Relaxed structures: Hf2VCN2

Biaxial strain was applied to Hf2VCN2 in the (010) plane. Positive strain is tensile. Indices refer to the conventional cell of the ordered crystal (Imm2). The atoms and the rest of the lattice relaxed, so that the only stress is the imposed one.

Hf2VCN2 (Imm2), not the ground state, relaxed in r2SCAN (VASP) (doubtful):
{"group": "Imm2", "cell": {"a": 3.139, "b": 4.457, "c": 9.397}, "sites": [["C", "2b", 0, 0.5, 0.673], ["Hf", "2a", 0, 0, 0.0027], ["Hf", "2a", 0, 0, 0.671], ["N", "2b", 0, 0.5, 0.0003], ["N", "2b", 0, 0.5, 0.3333], ["V", "2a", 0, 0, 0.3198]]}

Hf2VCN2 (Imm2), -1.5% biaxial strain in the (010) plane, not the ground state, relaxed in r2SCAN (VASP) (doubtful):
{"group": "Imm2", "cell": {"a": 3.092, "b": 4.491, "c": 9.256}, "sites": [["C", "2b", 0, 0.5, 0.6742], ["Hf", "2a", 0, 0, 0.0025], ["Hf", "2a", 0, 0, 0.6697], ["N", "2b", 0, 0.5, 0.3331], ["N", "2b", 0, 0.5, 0.9981], ["V", "2a", 0, 0, 0.3224]]}

Hf2VCN2 (Imm2), -1.5% biaxial strain in the (010) plane, not the ground state, relaxed in PBEsol (Quantum ESPRESSO) (doubtful):
{"group": "Imm2", "cell": {"a": 3.075, "b": 4.468, "c": 9.198}, "sites": [["C", "2b", 0, 0.5, 0.6759], ["Hf", "2a", 0, 0, 0.0024], ["Hf", "2a", 0, 0, 0.6688], ["N", "2b", 0, 0.5, 0.3329], ["N", "2b", 0, 0.5, 0.9962], ["V", "2a", 0, 0, 0.3237]]}

Hf2VCN2 (Imm2), -3% biaxial strain in the (010) plane, not the ground state, relaxed in r2SCAN (VASP) (doubtful):
{"group": "Imm2", "cell": {"a": 3.045, "b": 4.524, "c": 9.115}, "sites": [["C", "2b", 0, 0.5, 0.6754], ["Hf", "2a", 0, 0, 0.0025], ["Hf", "2a", 0, 0, 0.6684], ["N", "2b", 0, 0.5, 0.3328], ["N", "2b", 0, 0.5, 0.9963], ["V", "2a", 0, 0, 0.3245]]}

Hf2VCN2 (Imm2), -3% biaxial strain in the (010) plane, not the ground state, relaxed in PBEsol (Quantum ESPRESSO) (doubtful):
{"group": "Imm2", "cell": {"a": 3.028, "b": 4.497, "c": 9.057}, "sites": [["C", "2b", 0, 0.5, 0.677], ["Hf", "2a", 0, 0, 0.0025], ["Hf", "2a", 0, 0, 0.6675], ["N", "2b", 0, 0.5, 0.3327], ["N", "2b", 0, 0.5, 0.9945], ["V", "2a", 0, 0, 0.3258]]}

Hf2VCN2 (Imm2), -4.5% biaxial strain in the (010) plane, not the ground state, relaxed in r2SCAN (VASP) (doubtful):
{"group": "Imm2", "cell": {"a": 2.998, "b": 4.557, "c": 8.974}, "sites": [["C", "2b", 0, 0.5, 0.6765], ["Hf", "2a", 0, 0, 0.0027], ["Hf", "2a", 0, 0, 0.6672], ["N", "2b", 0, 0.5, 0.3326], ["N", "2b", 0, 0.5, 0.9947], ["V", "2a", 0, 0, 0.3263]]}

Hf2VCN2 (Imm2), -4.5% biaxial strain in the (010) plane, not the ground state, relaxed in PBEsol (Quantum ESPRESSO) (doubtful):
{"group": "Imm2", "cell": {"a": 2.981, "b": 4.527, "c": 8.917}, "sites": [["C", "2b", 0, 0.5, 0.678], ["Hf", "2a", 0, 0, 0.0027], ["Hf", "2a", 0, 0, 0.6663], ["N", "2b", 0, 0.5, 0.3325], ["N", "2b", 0, 0.5, 0.9929], ["V", "2a", 0, 0, 0.3276]]}

Hf2VCN2 (Imm2), -4.5% biaxial strain in the (010) plane, other dimensions held, not the ground state, relaxed in r2SCAN (VASP) (doubtful):
{"group": "Imm2", "cell": {"a": 2.998, "b": 4.457, "c": 8.974}, "sites": [["C", "2b", 0, 0.5, 0.6761], ["Hf", "2a", 0, 0, 0.0025], ["Hf", "2a", 0, 0, 0.6679], ["N", "2b", 0, 0.5, 0.3329], ["N", "2b", 0, 0.5, 0.9949], ["V", "2a", 0, 0, 0.3257]]}

Hf2VCN2 (Imm2), -4.5% biaxial strain in the (010) plane, other dimensions held, not the ground state, relaxed in PBEsol (Quantum ESPRESSO) (doubtful):
{"group": "Imm2", "cell": {"a": 2.981, "b": 4.437, "c": 8.917}, "sites": [["C", "2b", 0, 0.5, 0.6777], ["Hf", "2a", 0, 0, 0.0025], ["Hf", "2a", 0, 0, 0.6669], ["N", "2b", 0, 0.5, 0.3327], ["N", "2b", 0, 0.5, 0.9931], ["V", "2a", 0, 0, 0.3271]]}
